Relaxed structures: Ga8PAs6Sb

One point defect at a time was put into Ga8PAs6Sb: Sb-on-As antisite (site 2 of 3); P-on-As antisite (site 3 of 3); P-on-Ga antisite (next to 3 As and 1 P). The perfect cell has 32 atoms. Its lattice was held, and the atoms relaxed.

A neutral Sb-on-As antisite (site 2 of 3) in Ga8PAs6Sb (Pmm2), 32-atom cell, relaxed in PBEsol (VASP):
{"group": "Fmm2", "cell": {"a": 16.115, "b": 16.121, "c": 11.339}, "sites": [["As", "4a", 0, 0, 0.1247], ["As", "8c", 0, 0.2479, 0.1247], ["As", "16e", 0.125, 0.1231, 0.8769], ["As", "16e", 0.1252, 0.1228, 0.3732], ["Ga", "8c", 0, 0.1221, 0.249], ["Ga", "8c", 0, 0.1297, 0.7551], ["Ga", "8d", 0.1257, 0, 0.0055], ["Ga", "8d", 0.1336, 0, 0.4996], ["Ga", "16e", 0.1209, 0.2494, 0.4934], ["Ga", "16e", 0.2495, 0.1172, 0.7517], ["P", "8d", 0.2478, 0, 0.1253], ["Sb", "4a", 0, 0, 0.6243], ["Sb", "8b", 0.25, 0.25, 0.1256]]}

A neutral P-on-As antisite (site 3 of 3) in Ga8PAs6Sb (Pmm2), 32-atom cell, relaxed in PBEsol (VASP):
{"group": "Fmm2", "cell": {"a": 16.115, "b": 16.121, "c": 11.339}, "sites": [["As", "4a", 0, 0, 0.3747], ["As", "8c", 0, 0.249, 0.8748], ["As", "16e", 0.1236, 0.1275, 0.1238], ["As", "16e", 0.1237, 0.1274, 0.6262], ["Ga", "8c", 0, 0.1233, 0.9952], ["Ga", "8c", 0, 0.1274, 0.4993], ["Ga", "8d", 0.117, 0, 0.7464], ["Ga", "8d", 0.1207, 0, 0.2421], ["Ga", "16e", 0.1266, 0.2497, 0.255], ["Ga", "16e", 0.2497, 0.1329, 0.5034], ["P", "4a", 0, 0, 0.8742], ["P", "8b", 0.25, 0.25, 0.3757], ["Sb", "8d", 0.2493, 0, 0.8752]]}

A neutral P-on-Ga antisite (next to 3 As and 1 P) in Ga8PAs6Sb (Pmm2), 32-atom cell, relaxed in PBEsol (VASP):
32
Lattice="0 8.0573 5.6697 0 -8.0573 5.6697 8.0604 0 5.6697" pbc="T T T"
Ga 1.988 0.012 2.866
P 0 4.185 4.157
P 0 -4.041 4.251
As 0 -0.045 4.306
As 4.036 -0.011 4.257
Ga 0 -6.003 5.617
Ga 0 -2.091 5.632
P 0 2.031 5.61
Ga 0 6.056 5.589
Ga 4.046 -1.943 5.749
Ga 4.028 1.926 5.749
As 1.972 -6.049 7.099
As 1.99 -1.998 7.064
As 6.109 -1.991 7.091
As 1.957 1.955 7.108
As 6.089 2.008 7.099
As 1.951 6.066 7.091
Ga 1.882 -3.996 8.455
Ga 6.197 -4.029 8.465
Ga 1.981 -0.039 8.534
Ga 6.072 0.012 8.536
Ga 1.864 4.028 8.465
Ga 6.178 4.061 8.455
Sb 4.03 -4.041 9.905
As 0 0.032 9.934
As 4.024 -0.011 9.927
Sb 4.031 4.016 9.905
Ga 4.015 -1.943 11.418
Ga 4.032 1.926 11.418
As 6.07 -1.998 12.734
As 6.103 1.955 12.778
Ga 6.08 -0.039 14.203
